Computed properties of Ba3OS2 (P-3m1)

Ba3OS2 was built from Ba3OS2 (P-3m1) by rearranging the O and S atoms into a pattern of space group P3m1.

How was it computed?
The geometry is from HSE06 (our DFT code, 420 eV cutoff) under symmetry constraints. Values from r2SCAN (our DFT code) and the machine-learned potential SevenNet-l3i5 follow a separate relaxation.

Computing times, on virtual CPUs of a shared AMD EPYC server
Method | k-points | One run
HSE06 (our DFT code) | 7×7×1 | 58 s on 2 CPUs
HSE06 (VASP) | 4×4×1 | not given
r2SCAN (our DFT code) | 7×7×1 | 41 s on 1 CPU
r2SCAN+D3(BJ)-ATM (our DFT code) | 7×7×1 | 16 s on 1 CPU
TASK (GPAW) | 7×7×1 | not given
r2SCAN0 (our DFT code) | 4×4×1 | 53 s on 2 CPUs
SevenNet-l3i5 | n/a | under 1 s on 1 CPU
One run is the wall time to compute the 12-atom cell from scratch, at fixed geometry with those k-points, plus any analysis of its bands, orbitals and charges, which differs between methods. Semilocal runs correct the energies, forces and stresses of HSE06 (VASP) for a coarse k-mesh, and a single run's time leaves them out.

The formation energy's elemental references include the S8 molecule.

Where are the atoms?
The crystal is trigonal (P-3m1). Its primitive cell in POSCAR format:
Ba3OS2
1.0
4.308 0 0
-2.154 3.7308 0
0 0 21.2667
O S Ba
2 4 6
Direct
0 0 0.2646
0.3333 0.6667 0.4021
0 0 0.7427
0.3333 0.6667 0.924
0.6667 0.3333 0.1052
0.6667 0.3333 0.5614
0 0 0.0147
0 0 0.471
0.3333 0.6667 0.1957
0.3333 0.6667 0.652
0.6667 0.3333 0.3333
0.6667 0.3333 0.8333

What does the calculation predict?
Property | HSE06 | r2SCAN | SevenNet-l3i5
Band gap (eV) | 3.03 | 2.44 | n/a
Formation energy (eV/atom) | −2.319 | −2.475 | −2.171
Volume per atom (Å³) | 28.48 | 28.68 | 29.23
Bulk modulus (GPa) | n/a | n/a | 46

In HSE06 the gap is indirect; the valence edge is mainly S p; the conduction edge is mainly Ba d. r2SCAN0 typically makes a semiconductor's gap 0.7 eV too wide. The hybrid r2SCAN0 in our DFT code disagrees on the band gap, giving 3.93 eV.

What is known of its stability?
At 0 K, PBEsol in our DFT code finds it unstable, with imaginary vibration at the zone centre (down to 47i cm⁻¹).